Relaxed structures: Pd8GaTe2

Films of Pd8GaTe2 were cut with (001), (010) or (100) faces. Each has the bulk's composition, and bare surfaces. Indices refer to the conventional cell of the ordered crystal (P-1). The in-plane lattice was held at the bulk's, and all atoms relaxed.

The (001) surface of Pd8GaTe2 (P-1), 12.7 Å film, relaxed in r2SCAN:
22
Lattice="4.2721 0.0026 0 -0.0061 6.6451 0 0 0 24.0206" pbc="T T F"
Te -0.003 6.053 6.149
Pd 2.136 1.392 6.685
Pd 0.001 3.324 7.071
Pd 2.133 5.263 7.57
Pd 0 0.914 8.264
Ga 2.134 2.951 8.71
Pd -0.003 4.911 9.213
Pd 2.136 0.564 9.854
Pd -0.001 2.505 10.51
Pd 2.133 4.468 10.972
Te -0.005 6.418 11.266
Te 2.136 2.545 12.755
Pd -0.002 4.494 13.048
Pd 2.132 6.457 13.511
Pd 0.001 1.753 14.166
Pd 2.134 4.052 14.807
Ga -0.003 6.011 15.311
Pd 2.137 1.404 15.757
Pd -0.002 3.7 16.45
Pd 2.131 5.638 16.95
Pd 0.001 0.925 17.335
Te 2.134 2.909 17.872

The (001) surface of Pd8GaTe2 (P-1), 12.7 Å film, relaxed in PBEsol:
22
Lattice="4.2549 0.002 0 -0.0069 6.6158 0 0 0 24.0206" pbc="T T F"
Te -0.003 6.104 6.292
Pd 2.128 1.432 6.806
Pd -0.001 3.388 7.193
Pd 2.125 5.333 7.694
Pd 0 0.99 8.384
Ga 2.126 3.02 8.784
Pd -0.003 4.998 9.308
Pd 2.128 0.665 9.973
Pd -0.001 2.589 10.606
Pd 2.124 4.537 11.011
Te -0.006 6.448 11.39
Te 2.127 2.475 12.631
Pd -0.003 4.386 13.01
Pd 2.122 6.334 13.414
Pd 0 1.642 14.048
Pd 2.124 3.925 14.712
Ga -0.005 5.902 15.236
Pd 2.128 1.318 15.637
Pd -0.003 3.59 16.326
Pd 2.123 5.535 16.828
Pd 0.001 0.875 17.215
Te 2.125 2.819 17.728

The (010) surface of Pd8GaTe2 (P-1), 12.0 Å film, relaxed in r2SCAN:
22
Lattice="7.4238 0.0223 0 -1.2413 4.0878 0 0 0 24.1452" pbc="T T F"
Pd 3.293 1.016 6.912
Te 6.251 1.915 6.967
Pd 4.118 3.499 7.468
Pd 1.277 2.637 7.88
Pd 0.34 0.12 8.657
Ga 2.666 0.825 9.22
Pd 5.262 1.614 9.405
Pd 3.061 3.177 10.12
Pd 0.442 2.383 10.625
Te 5.44 3.898 11.057
Pd 2.798 0.864 11.721
Pd 5.409 1.655 12.425
Te 1.525 2.71 13.088
Pd 0.341 0.115 13.521
Pd 3.904 3.431 14.026
Pd 2.944 0.906 14.74
Ga 5.541 1.695 14.926
Pd 0.443 2.377 15.488
Pd 5.689 3.971 16.265
Pd 2.847 3.108 16.677
Te 1.956 0.605 17.179
Pd 4.914 1.503 17.233

The (010) surface of Pd8GaTe2 (P-1), 12.0 Å film, relaxed in PBEsol:
22
Lattice="7.3079 -0.0036 0 -1.2361 4.0714 0 0 0 24.1452" pbc="T T F"
Pd 3.175 0.978 6.903
Te 6.054 1.853 7.011
Pd 3.945 3.435 7.56
Pd 1.208 2.605 7.899
Pd 0.289 0.103 8.644
Ga 2.609 0.806 9.228
Pd 5.155 1.58 9.452
Pd 2.979 3.141 10.183
Pd 0.379 2.355 10.621
Te 5.357 3.865 11.07
Pd 2.728 0.842 11.73
Pd 5.342 1.637 12.415
Te 1.477 2.685 13.075
Pd 0.383 0.127 13.524
Pd 3.854 3.409 13.962
Pd 2.915 0.899 14.693
Ga 5.461 1.673 14.918
Pd 0.473 2.379 15.502
Pd 5.626 3.945 16.247
Pd 2.889 3.115 16.585
Te 2.015 0.626 17.134
Pd 4.895 1.5 17.243

The (100) surface of Pd8GaTe2 (P-1), 8.1 Å film, relaxed in r2SCAN:
22
Lattice="6.6451 -0.0031 0 -2.9869 6.7964 0 0 0 20.8176" pbc="T T F"
Pd 1.545 0.698 6.884
Te 0.339 5.474 6.941
Pd 2.948 5.747 7.627
Pd 1.396 3.233 7.919
Pd -1.392 3.537 7.852
Pd 3.905 0.961 8.432
Ga -0.273 1.334 8.402
Pd -1.22 5.971 9.121
Te 3.319 3.952 9.584
Pd 1.402 1.698 10.301
Pd 0.763 4.416 10.435
Pd 2.913 6.51 10.383
Pd 5.261 2.432 10.517
Te 3.344 0.178 11.233
Pd -1.749 4.959 11.697
Ga 0.291 2.799 12.416
Pd 2.758 3.169 12.386
Pd 5.267 0.898 12.899
Pd 1.41 0.596 12.965
Pd 0.728 5.179 13.191
Pd 5.118 3.433 13.934
Te 3.337 5.453 13.877

The (100) surface of Pd8GaTe2 (P-1), 8.1 Å film, relaxed in PBEsol:
22
Lattice="6.6158 -0.0024 0 -2.9731 6.6757 0 0 0 20.8176" pbc="T T F"
Pd 1.495 0.626 6.865
Te 0.33 5.369 7.003
Pd 2.914 5.607 7.678
Pd 1.393 3.13 7.911
Pd -1.405 3.496 7.875
Pd 3.83 0.985 8.438
Ga -0.296 1.291 8.409
Pd -1.239 5.886 9.141
Te 3.274 3.819 9.611
Pd 1.375 1.671 10.309
Pd 0.748 4.372 10.392
Pd 2.913 6.361 10.426
Pd 5.259 2.387 10.509
Te 3.359 0.239 11.207
Pd -1.716 4.85 11.676
Ga 0.314 2.769 12.408
Pd 2.803 3.073 12.38
Pd 1.423 0.564 12.942
Pd 5.241 0.927 12.907
Pd 0.746 5.126 13.139
Te 3.331 5.364 13.815
Pd -1.477 3.434 13.953
